Relaxed structures: PbMoO3

In PbMoO3 at 20 GPa, every Mo atom was replaced by Ti, Zr or Ta. Each began in the structure of PbMoO3, and the atoms and the lattice relaxed at 20 GPa within its symmetry.

PbMoO3 (Pm-3m), at 20 GPa, relaxed in LDA (GPAW):
{"group": "Pm-3m", "cell": {"a": 3.832}, "sites": [["Mo", "1a", 0, 0, 0], ["O", "3d", 0, 0, 0.5], ["Pb", "1b", 0.5, 0.5, 0.5]]}

PbMoO3 (Pm-3m), at 20 GPa, relaxed in SCAN (GPAW):
{"group": "Pm-3m", "cell": {"a": 3.884}, "sites": [["Mo", "1a", 0, 0, 0], ["O", "3d", 0, 0, 0.5], ["Pb", "1b", 0.5, 0.5, 0.5]]}

PbMoO3 (Pm-3m), at 20 GPa, relaxed in optB88-vdW (SIESTA):
{"group": "Pm-3m", "cell": {"a": 3.918}, "sites": [["Mo", "1a", 0, 0, 0], ["O", "3d", 0, 0, 0.5], ["Pb", "1b", 0.5, 0.5, 0.5]]}

PbTiO3 (Pm-3m), at 20 GPa, relaxed in r2SCAN (our DFT code):
{"group": "Pm-3m", "cell": {"a": 3.824}, "sites": [["O", "3d", 0, 0, 0.5], ["Pb", "1b", 0.5, 0.5, 0.5], ["Ti", "1a", 0, 0, 0]]}

PbTiO3 (Pm-3m), at 20 GPa, relaxed in LDA (GPAW):
{"group": "Pm-3m", "cell": {"a": 3.784}, "sites": [["O", "3d", 0, 0, 0.5], ["Pb", "1b", 0.5, 0.5, 0.5], ["Ti", "1a", 0, 0, 0]]}

PbTiO3 (Pm-3m), at 20 GPa, relaxed in SCAN (GPAW):
{"group": "Pm-3m", "cell": {"a": 3.823}, "sites": [["O", "3d", 0, 0, 0.5], ["Pb", "1b", 0.5, 0.5, 0.5], ["Ti", "1a", 0, 0, 0]]}

PbTiO3 (Pm-3m), at 20 GPa, relaxed in optB88-vdW (SIESTA):
{"group": "Pm-3m", "cell": {"a": 3.851}, "sites": [["O", "3d", 0, 0, 0.5], ["Pb", "1b", 0.5, 0.5, 0.5], ["Ti", "1a", 0, 0, 0]]}

PbZrO3 (Pm-3m), at 20 GPa, relaxed in r2SCAN (our DFT code):
{"group": "Pm-3m", "cell": {"a": 4.029}, "sites": [["O", "3d", 0, 0, 0.5], ["Pb", "1b", 0.5, 0.5, 0.5], ["Zr", "1a", 0, 0, 0]]}

PbZrO3 (Pm-3m), at 20 GPa, relaxed in PBE (Quantum ESPRESSO):
{"group": "Pm-3m", "cell": {"a": 4.044}, "sites": [["O", "3d", 0, 0, 0.5], ["Pb", "1b", 0.5, 0.5, 0.5], ["Zr", "1a", 0, 0, 0]]}

PbZrO3 (Pm-3m), at 20 GPa, relaxed in LDA (GPAW):
{"group": "Pm-3m", "cell": {"a": 3.972}, "sites": [["O", "3d", 0, 0, 0.5], ["Pb", "1b", 0.5, 0.5, 0.5], ["Zr", "1a", 0, 0, 0]]}

PbZrO3 (Pm-3m), at 20 GPa, relaxed in SCAN (GPAW):
{"group": "Pm-3m", "cell": {"a": 4.016}, "sites": [["O", "3d", 0, 0, 0.5], ["Pb", "1b", 0.5, 0.5, 0.5], ["Zr", "1a", 0, 0, 0]]}

PbZrO3 (Pm-3m), at 20 GPa, relaxed in optB88-vdW (SIESTA):
{"group": "Pm-3m", "cell": {"a": 4.052}, "sites": [["O", "3d", 0, 0, 0.5], ["Pb", "1b", 0.5, 0.5, 0.5], ["Zr", "1a", 0, 0, 0]]}

PbTaO3 (Pm-3m), at 20 GPa, relaxed in r2SCAN (our DFT code):
{"group": "Pm-3m", "cell": {"a": 3.945}, "sites": [["O", "3d", 0, 0, 0.5], ["Pb", "1b", 0.5, 0.5, 0.5], ["Ta", "1a", 0, 0, 0]]}

PbTaO3 (Pm-3m), at 20 GPa, relaxed in LDA (GPAW):
{"group": "Pm-3m", "cell": {"a": 3.901}, "sites": [["O", "3d", 0, 0, 0.5], ["Pb", "1b", 0.5, 0.5, 0.5], ["Ta", "1a", 0, 0, 0]]}

PbTaO3 (Pm-3m), at 20 GPa, relaxed in SCAN (GPAW):
{"group": "Pm-3m", "cell": {"a": 3.94}, "sites": [["O", "3d", 0, 0, 0.5], ["Pb", "1b", 0.5, 0.5, 0.5], ["Ta", "1a", 0, 0, 0]]}

PbTaO3 (Pm-3m), at 20 GPa, relaxed in optB88-vdW (SIESTA):
{"group": "Pm-3m", "cell": {"a": 3.969}, "sites": [["O", "3d", 0, 0, 0.5], ["Pb", "1b", 0.5, 0.5, 0.5], ["Ta", "1a", 0, 0, 0]]}
